Relaxed structures: Pb3Sn2Se2Te3

The amount of Cl in Pb3Sn2Se2Te3 was varied, by putting it in place of one Se atom (next to 6 Pb) in cells of 30 and 20 atoms. In each cell the atoms and the lattice relaxed.

Cl substituting for Se (next to 6 Pb) in Pb3Sn2Se2Te3 (R3m), 16.7% Cl, relaxed in r2SCAN:
30
Lattice="-6.7324 3.9203 -0.0168 6.7036 3.8703 0.0336 -2.3034 -1.3298 -18.3021" pbc="T T T"
Pb -0.139 -0.08 -16.397
Pb -2.216 3.812 -16.42
Pb 2.164 3.966 -16.403
Se -2.25 1.302 -14.645
Cl 2.245 1.296 -14.643
Se -0.027 5.191 -14.628
Pb -4.555 2.489 -12.869
Pb -0.151 2.602 -12.853
Pb 4.501 2.599 -12.815
Te -0.01 -0.006 -10.955
Te -2.257 3.902 -10.95
Te 2.221 3.885 -10.933
Sn -2.342 1.257 -9.072
Sn -0.111 5.134 -9.055
Sn 2.136 1.233 -8.997
Te -4.494 2.609 -7.248
Te -0.016 2.595 -7.231
Te 4.448 2.568 -7.212
Sn -0.126 -0.073 -5.351
Sn -2.373 3.843 -5.351
Sn 2.113 3.814 -5.334
Se -2.212 1.304 -3.749
Se 2.276 1.314 -3.741
Se -0.006 5.223 -3.732
Pb -4.531 2.589 -2.033
Pb -0.052 2.572 -2.017
Pb 4.431 2.558 -2.047
Te 0.045 0.026 -0.03
Te -2.202 3.928 -0.031
Te 2.272 3.92 -0.015

Cl substituting for Se (next to 6 Pb) in Pb3Sn2Se2Te3 (R3m), 16.7% Cl, relaxed in PBEsol:
30
Lattice="-6.6261 3.8803 -0.0207 6.5788 3.7982 0.0414 -2.2772 -1.3147 -18.1103" pbc="T T T"
Pb -0.147 -0.085 -16.232
Pb -2.22 3.768 -16.235
Pb 2.106 3.872 -16.214
Cl 2.129 1.229 -14.476
Se -2.276 1.254 -14.487
Se -0.1 5.08 -14.466
Pb -4.475 2.47 -12.744
Pb 4.401 2.541 -12.701
Pb -0.146 2.568 -12.723
Te -0.042 -0.024 -10.826
Te -2.277 3.826 -10.824
Te 2.128 3.794 -10.803
Sn -2.251 1.269 -8.978
Sn -0.074 5.095 -8.958
Sn 2.151 1.242 -8.916
Te -4.446 2.566 -7.163
Te -0.048 2.545 -7.142
Te 4.349 2.511 -7.119
Sn -0.028 -0.016 -5.292
Sn -2.254 3.838 -5.29
Sn 2.149 3.808 -5.269
Se -2.228 1.274 -3.719
Se 2.183 1.261 -3.697
Se -0.058 5.112 -3.698
Pb 4.368 2.522 -2.011
Pb -4.432 2.578 -2.021
Pb -0.031 2.551 -2.001
Te -0.003 -0.002 -0.034
Te 2.183 3.825 -0.018
Te -2.223 3.858 -0.038

Cl substituting for Se (next to 6 Pb) in Pb3Sn2Se2Te3 (R3m), 25% Cl, relaxed in r2SCAN:
20
Lattice="4.5173 0 0 2.2587 -3.9121 0 2.2587 1.304 -36.2329" pbc="T T T"
Pb 6.776 -1.304 -34.278
Se 4.517 0 -32.612
Pb 4.517 -2.608 -30.932
Te 6.776 -1.304 -28.947
Sn 4.517 0 -27.181
Te 4.517 -2.608 -25.275
Sn 6.776 -1.304 -23.532
Se 4.517 0 -21.802
Pb 4.517 -2.608 -20.279
Te 2.259 -1.304 -18.112
Pb 4.517 0 -16.378
Cl 4.517 -2.608 -14.54
Pb 2.259 -1.304 -12.619
Te 4.517 0 -10.902
Sn 4.517 -2.608 -8.83
Te 2.259 -1.304 -7.174
Sn 4.517 0 -5.156
Se 4.517 -2.608 -3.727
Pb 2.259 -1.304 -1.899
Te 4.517 0 -0.038

Cl substituting for Se (next to 6 Pb) in Pb3Sn2Se2Te3 (R3m), 25% Cl, relaxed in PBEsol:
20
Lattice="4.4569 0 0 2.2285 -3.8598 0 2.2285 1.2866 -35.6494" pbc="T T T"
Pb 6.685 -1.287 -33.736
Se 4.457 0 -32.088
Pb 4.457 -2.573 -30.428
Te 6.685 -1.287 -28.477
Sn 4.457 0 -26.718
Te 4.457 -2.573 -24.854
Sn 6.685 -1.287 -23.108
Se 4.457 0 -21.449
Pb 4.457 -2.573 -19.915
Te 2.228 -1.287 -17.828
Pb 4.457 0 -16.085
Cl 4.457 -2.573 -14.291
Pb 2.228 -1.287 -12.448
Te 4.457 0 -10.713
Sn 4.457 -2.573 -8.732
Te 2.228 -1.287 -7.061
Sn 4.457 0 -5.113
Se 4.457 -2.573 -3.679
Pb 2.228 -1.287 -1.9
Te 4.457 0 -0.046
